Relaxed structures: TiCuAl

The amount of Zn in TiCuAl was varied, by putting it in place of one Cu atom in cells of 27 and 12 atoms. In each cell the atoms and the lattice relaxed.

Zn substituting for Cu in TiCuAl (P3m1), 11.1% Zn, relaxed in PBE:
{"group": "R3m", "cell": {"a": 8.326, "c": 20.358}, "sites": [["Al", "9b", 0.1097, 0.5549, 0.6642], ["Al", "9b", 0.1102, 0.5551, 0.3286], ["Al", "9b", 0.1107, 0.2215, 0.3287], ["Cu", "3a", 0, 0, 0.2246], ["Cu", "3a", 0, 0, 0.5582], ["Cu", "18c", 0.0004, 0.3354, 0.8915], ["Ti", "9b", 0.2216, 0.4432, 0.445], ["Ti", "9b", 0.222, 0.444, 0.7799], ["Ti", "9b", 0.2221, 0.111, 0.4466], ["Zn", "3a", 0, 0, 0.8888]]}

Zn substituting for Cu in TiCuAl (P3m1), 25% Zn, relaxed in PBE:
{"group": "P3m1", "cell": {"a": 5.567, "c": 6.823}, "sites": [["Al", "1b", "1/3", "2/3", 0.6516], ["Al", "3d", 0.3356, 0.1678, 0.6585], ["Cu", "3d", 0.5007, 0.0015, 0.3417], ["Ti", "1c", "2/3", "1/3", 0.0078], ["Ti", "3d", 0.1675, 0.335, 0.0028], ["Zn", "1a", 0, 0, 0.3316]]}
